Relaxed structures: Sn2GeSi

Films of Sn2GeSi with (010) faces were cut to different thicknesses. Each has the bulk's composition, and bare surfaces. Indices refer to the conventional cell of the ordered crystal (Cm). The in-plane lattice was held at the bulk's, and all atoms relaxed.

Sn2GeSi (Cm), relaxed in PBEsol (GPAW):
{"group": "Cm", "cell": {"a": 5.993, "b": 5.496, "c": 5.984, "beta": 117.54}, "sites": [["Ge", "2a", 0.0657, 0, 0.5103], ["Si", "2a", 0.4824, 0, 0.9127], ["Sn", "2a", 0.0013, 0.5, 0.3831], ["Sn", "2a", 0.4506, 0.5, 0.9439]]}

The (010) surface of Sn2GeSi (Cm), 5.5 Å film, relaxed in PBEsol (GPAW):
8
Lattice="5.9844 -0.0032 0 -2.7684 5.3159 0 0 0 15.7508" pbc="T T F"
Sn 4.244 2.904 6.022
Ge 1.179 2.413 6.287
Sn 1.37 5.24 6.994
Si 1.135 0.068 7.308
Si -0.249 2.726 8.443
Sn 2.754 2.582 8.757
Ge -0.205 5.071 9.464
Sn 5.628 0.246 9.729

The (010) surface of Sn2GeSi (Cm), 8.3 Å film, relaxed in PBEsol (GPAW):
12
Lattice="5.9844 -0.0032 0 -2.7684 5.3159 0 0 0 18.5017" pbc="T T F"
Ge 1.814 2.265 6.419
Si 0.496 0.196 6.534
Sn -1.291 2.932 6.511
Sn 1.018 5.129 6.461
Sn 0.054 0.332 9.251
Sn 2.271 2.564 9.251
Si -0.95 2.915 9.251
Ge 0.381 5.029 9.251
Si 0.496 0.196 11.968
Sn -1.291 2.932 11.99
Sn 1.018 5.129 12.041
Ge 1.814 2.265 12.082

The (010) surface of Sn2GeSi (Cm), 11.0 Å film, relaxed in PBEsol (GPAW):
16
Lattice="5.9844 -0.0032 0 -2.7684 5.3159 0 0 0 21.2525" pbc="T T F"
Sn 0.957 5.181 6.316
Ge 1.686 2.337 6.551
Sn -1.361 2.868 6.588
Si 0.512 0.148 6.697
Ge 0.423 5.066 9.091
Sn 0.122 0.243 9.33
Sn 2.331 2.57 9.277
Si -0.784 2.843 9.252
Sn -1.262 2.901 11.923
Si 0.6 0.185 12.001
Sn 0.947 5.228 11.975
Ge 1.808 2.408 12.162
Si -0.872 2.806 14.555
Sn 0.024 0.21 14.665
Ge 0.302 4.995 14.701
Sn 2.342 2.523 14.936
